Relaxed structures: NbAl12

Films of NbAl12 with (001) faces were cut to different thicknesses. Each has the bulk's composition, and bare surfaces. The in-plane lattice was held at the bulk's, and all atoms relaxed.

The (001) surface of NbAl12 (Im-3), 3.8 Å film, relaxed in PBEsol (GPAW):
13
Lattice="7.6184 0 0 0 7.6184 0 0 0 15.8885" pbc="T T F"
Al 0 1.339 6.583
Al 1.402 3.809 6.593
Al 6.217 3.809 6.593
Al 0 6.28 6.583
Al 2.434 1.477 7.944
Al 5.184 1.477 7.944
Nb 3.809 3.809 7.944
Al 2.434 6.141 7.944
Al 5.184 6.141 7.944
Al 0 1.339 9.306
Al 1.402 3.809 9.295
Al 6.217 3.809 9.295
Al 0 6.28 9.306

The (001) surface of NbAl12 (Im-3), 7.6 Å film, relaxed in PBEsol (GPAW):
26
Lattice="7.6184 0 0 0 7.6184 0 0 0 19.6949" pbc="T T F"
Al 1.379 3.809 6.649
Al 6.239 3.809 6.649
Al 0 1.324 6.754
Al 0 6.295 6.754
Al 2.421 1.453 7.943
Al 5.198 1.453 7.943
Nb 3.809 3.809 7.862
Al 2.421 6.166 7.943
Al 5.198 6.166 7.943
Al 1.458 3.809 9.394
Al 6.16 3.809 9.394
Al 0 1.403 9.473
Al 0 6.215 9.473
Al 3.809 2.406 10.222
Al 3.809 5.212 10.222
Al 2.351 0 10.301
Al 5.267 0 10.301
Nb 0 0 11.833
Al 1.388 2.356 11.752
Al 6.23 2.356 11.752
Al 1.388 5.262 11.752
Al 6.23 5.262 11.752
Al 3.809 2.486 12.941
Al 3.809 5.133 12.941
Al 2.43 0 13.046
Al 5.189 0 13.046

The (001) surface of NbAl12 (Im-3), 11.4 Å film, relaxed in PBEsol (GPAW):
39
Lattice="7.6184 0 0 0 7.6184 0 0 0 23.5013" pbc="T T F"
Al 0 1.315 6.729
Al 1.359 3.809 6.71
Al 6.26 3.809 6.71
Al 0 6.303 6.729
Al 2.431 1.455 7.934
Al 5.187 1.455 7.934
Nb 3.809 3.809 7.877
Al 2.431 6.164 7.934
Al 5.187 6.164 7.934
Al 0 1.428 9.439
Al 1.483 3.809 9.428
Al 6.136 3.809 9.428
Al 0 6.19 9.439
Al 2.38 0 10.325
Al 5.239 0 10.325
Al 3.809 2.392 10.284
Al 3.809 5.226 10.284
Nb 0 0 11.751
Al 1.424 2.357 11.751
Al 6.195 2.357 11.751
Al 1.424 5.261 11.751
Al 6.195 5.261 11.751
Al 2.38 0 13.176
Al 5.239 0 13.176
Al 3.809 2.392 13.217
Al 3.809 5.226 13.217
Al 0 1.428 14.062
Al 1.483 3.809 14.073
Al 6.136 3.809 14.073
Al 0 6.19 14.062
Al 2.431 1.455 15.568
Al 5.187 1.455 15.568
Nb 3.809 3.809 15.624
Al 2.431 6.164 15.568
Al 5.187 6.164 15.568
Al 0 1.315 16.772
Al 1.359 3.809 16.791
Al 6.26 3.809 16.791
Al 0 6.303 16.772
